Relaxed structures: Ti2MnPd9

In Ti2MnPd9, one Mn atom in 4 was replaced by Mg or Re. All runs used one cell of 48 atoms, in which the atoms and the lattice relaxed.

Ti2MnPd9 (P4/mmm), spin-polarized, relaxed in r2SCAN:
{"group": "P4/mmm", "cell": {"a": 3.894, "c": 11.718}, "sites": [["Mn", "1a", 0, 0, 0], ["Pd", "1c", 0.5, 0.5, 0], ["Pd", "2e", 0, 0.5, 0.5], ["Pd", "2h", 0.5, 0.5, 0.3358], ["Pd", "4i", 0, 0.5, 0.1713], ["Ti", "2g", 0, 0, 0.3292]]}

Ti2MnPd9 (P4/mmm), spin-polarized, relaxed in r2SCAN+rVV10:
{"group": "P4/mmm", "cell": {"a": 3.878, "c": 11.666}, "sites": [["Mn", "1a", 0, 0, 0], ["Pd", "1c", 0.5, 0.5, 0], ["Pd", "2e", 0, 0.5, 0.5], ["Pd", "2h", 0.5, 0.5, 0.3356], ["Pd", "4i", 0, 0.5, 0.1709], ["Ti", "2g", 0, 0, 0.3292]]}

Mg substituting for Mn in Ti2MnPd9 (P4/mmm), 1 in 4, spin-polarized, relaxed in r2SCAN:
{"group": "I4/mmm", "cell": {"a": 7.796, "c": 23.435}, "sites": [["Mg", "2a", 0, 0, 0], ["Mn", "2b", 0, 0, 0.5], ["Mn", "4c", 0, 0.5, 0], ["Pd", "8h", 0.2479, 0.2479, 0.5], ["Pd", "16m", 0.25, 0.25, 0.168], ["Pd", "16n", 0, 0.2499, 0.4141], ["Pd", "16n", 0, 0.25, 0.25], ["Pd", "16n", 0, 0.251, 0.0859], ["Ti", "4e", 0, 0, 0.1642], ["Ti", "4e", 0, 0, 0.3355], ["Ti", "8g", 0, 0.5, 0.1647]]}

Mg substituting for Mn in Ti2MnPd9 (P4/mmm), 1 in 4, spin-polarized, relaxed in PBEsol:
{"group": "I4/mmm", "cell": {"a": 7.732, "c": 23.232}, "sites": [["Mg", "2a", 0, 0, 0], ["Mn", "2b", 0, 0, 0.5], ["Mn", "4c", 0, 0.5, 0], ["Pd", "8h", 0.2469, 0.2469, 0.5], ["Pd", "16m", 0.2499, 0.2499, 0.3324], ["Pd", "16n", 0, 0.2497, 0.4149], ["Pd", "16n", 0, 0.25, 0.2499], ["Pd", "16n", 0, 0.2519, 0.0852], ["Ti", "4e", 0, 0, 0.1641], ["Ti", "4e", 0, 0, 0.3354], ["Ti", "8g", 0, 0.5, 0.1648]]}

Mg substituting for Mn in Ti2MnPd9 (P4/mmm), 1 in 4, spin-polarized, relaxed in r2SCAN+rVV10:
{"group": "I4/mmm", "cell": {"a": 7.765, "c": 23.334}, "sites": [["Mg", "2a", 0, 0, 0], ["Mn", "2b", 0, 0, 0.5], ["Mn", "4c", 0, 0.5, 0], ["Pd", "8h", 0.2479, 0.2479, 0.5], ["Pd", "16m", 0.25, 0.25, 0.1679], ["Pd", "16n", 0, 0.2499, 0.4143], ["Pd", "16n", 0, 0.25, 0.25], ["Pd", "16n", 0, 0.251, 0.0857], ["Ti", "4e", 0, 0, 0.1643], ["Ti", "4e", 0, 0, 0.3355], ["Ti", "8g", 0, 0.5, 0.1647]]}

Re substituting for Mn in Ti2MnPd9 (P4/mmm), 1 in 4, spin-polarized, relaxed in r2SCAN:
{"group": "I4/mmm", "cell": {"a": 7.791, "c": 23.381}, "sites": [["Mn", "2b", 0, 0, 0.5], ["Mn", "4c", 0, 0.5, 0], ["Pd", "8h", 0.2452, 0.2452, 0], ["Pd", "16m", 0.2492, 0.2492, 0.1673], ["Pd", "16n", 0, 0.2458, 0.0844], ["Pd", "16n", 0, 0.2499, 0.2501], ["Pd", "16n", 0, 0.2513, 0.4147], ["Re", "2a", 0, 0, 0], ["Ti", "4e", 0, 0, 0.1659], ["Ti", "4e", 0, 0, 0.3363], ["Ti", "8g", 0, 0.5, 0.1659]]}

Re substituting for Mn in Ti2MnPd9 (P4/mmm), 1 in 4, spin-polarized, relaxed in PBEsol:
{"group": "I4/mmm", "cell": {"a": 7.733, "c": 23.19}, "sites": [["Mn", "2b", 0, 0, 0.5], ["Mn", "4c", 0, 0.5, 0], ["Pd", "8h", 0.2462, 0.2462, 0], ["Pd", "16m", 0.2494, 0.2494, 0.167], ["Pd", "16n", 0, 0.2462, 0.0838], ["Pd", "16n", 0, 0.2499, 0.2501], ["Pd", "16n", 0, 0.2513, 0.4154], ["Re", "2a", 0, 0, 0], ["Ti", "4e", 0, 0, 0.1659], ["Ti", "4e", 0, 0, 0.3362], ["Ti", "8g", 0, 0.5, 0.166]]}

Re substituting for Mn in Ti2MnPd9 (P4/mmm), 1 in 4, spin-polarized, relaxed in r2SCAN+rVV10:
{"group": "I4/mmm", "cell": {"a": 7.76, "c": 23.287}, "sites": [["Mn", "2b", 0, 0, 0.5], ["Mn", "4c", 0, 0.5, 0], ["Pd", "8h", 0.2455, 0.2455, 0], ["Pd", "16m", 0.2493, 0.2493, 0.1673], ["Pd", "16n", 0, 0.2459, 0.0842], ["Pd", "16n", 0, 0.2499, 0.2501], ["Pd", "16n", 0, 0.2513, 0.4149], ["Re", "2a", 0, 0, 0], ["Ti", "4e", 0, 0, 0.166], ["Ti", "4e", 0, 0, 0.3362], ["Ti", "8g", 0, 0.5, 0.1659]]}
